Monoclinic Sc2Au2O3Se3 from first principles

This crystal was modelled from Sc2Au2O3S3 (C2; itself made from Au2O3 by substitution) by replacing S by Se.

PBEsol: plane-wave DFT (VASP), gave the structure
TPSS: meta-GGA DFT (VASP), at the PBEsol geometry

Computing times, on virtual CPUs of a shared server
Method | k-points | One run
PBEsol (VASP) | 7×7×4 | 2.5 min on 4 CPUs
TPSS (VASP) | 7×7×4 | 4.1 min on 8 CPUs
One run is the wall time to compute the 10-atom cell from scratch, at fixed geometry with those k-points, plus any analysis of its bands, orbitals and charges, which differs between methods.

A machine-learned potential finds that this structure, once disturbed, distorts and gains at least 14 meV per atom.

The crystal is monoclinic (C2). Its primitive cell in fractional coordinates:
a, b, c = 6.358, 6.358, 8.933 Å; α, β, γ = 122.54°, 122.54°, 36.24°
O 0.5427 0.4573 0
O 0.3192 0.3703 0.1326
O 0.6297 0.6808 0.8674
Se 0.0191 0.9809 0.5
Se 0.2184 0.1742 0.334
Se 0.8258 0.7816 0.666
Sc 0.5519 0.5199 0.319
Sc 0.4801 0.4481 0.681
Au 0.6025 0.0536 0.9277
Au 0.9464 0.3975 0.0723

Sc has 1 O at 1.94 and 4 Se at 2.70 to 2.75 Å; Au has 3 O at 2.00 to 2.09 and 1 Se at 2.39 Å.

Property | PBEsol | TPSS
Band gap (eV) | 0.05 | 0.15
Formation energy (eV/atom) | −1.116 | n/a
Volume per atom (Å³) | 17.60 | n/a

The machine-learned potential MACE-MPA-0 has no result, as it relaxes the crystal to another structure.